Ca6Ag6SbAsP4 (P-6)

This crystal was modelled from CaAgP (P-62m) by replacing 33.3% of the P by As in an ordered pattern, then rearranging the As and P atoms into a pattern of space group P-62m, then replacing 50% of the As by Sb in an ordered pattern.

Method
r2SCAN: meta-GGA DFT (our DFT code), gave the structure
PBEsol: plane-wave DFT (our DFT code), relaxed for itself
PET-MAD-S 1.6: machine-learned potential, relaxed for itself

Computing times, on virtual CPUs of a shared Intel Xeon (Granite Rapids) server
Method | k-points | One run
r2SCAN (our DFT code) | 3×3×3 | 76 s on 1 CPU
r2SCAN (VASP) | 3×3×3 | not given
PBEsol (our DFT code) | 3×3×3 | 42 s on 1 CPU
r2SCAN+D3(BJ) (our DFT code) | 3×3×3 | 79 s on 2 CPUs
HSE06 (VASP) | 2×2×1 | not given
PET-MAD-S 1.6 | n/a | under 1 s on 1 CPU
One run is the wall time to compute the 18-atom cell from scratch, at fixed geometry with those k-points, plus any analysis of its bands, orbitals and charges, which differs between methods.

The formation energy's elemental references include orthorhombic P.

Structure
data_Ca6Ag6SbAsP4
_symmetry_space_group_name_H-M 'P-6'
_symmetry_Int_Tables_number 174
_cell_length_a 7.16
_cell_length_b 7.16
_cell_length_c 8.521
_cell_angle_alpha 90
_cell_angle_beta 90
_cell_angle_gamma 120
loop_
_atom_site_label
_atom_site_fract_x
_atom_site_fract_y
_atom_site_fract_z
P1 0 0 0.2595
Sb1 0.3333 0.6667 0
P2 0.3333 0.6667 0.5
As1 0.6667 0.3333 0
P3 0.6667 0.3333 0.5
Ca1 0.5965 0.0057 0.26
Ag1 0.243 0.0089 0
Ag2 0.0039 0.2563 0.5

Stability
At 0 K, r2SCAN finds no imaginary vibration at the zone centre. Its r2SCAN energy of mixing from Ca3Ag3AsP2 and Ca3Ag3SbP2 in the P-62m structure is +4 meV/atom.

Properties
Property | r2SCAN | PBEsol | PET-MAD-S 1.6
Formation energy (eV/atom) | −0.851 | −0.782 | −0.854
Volume per atom (Å³) | 21.02 | 20.18 | 21.00
Bulk modulus (GPa) | n/a | 72 | 65
Shear modulus (GPa) | n/a | 43 | 39
Debye temperature from elasticity (K) | n/a | 338 | 324

It has no band gap in r2SCAN.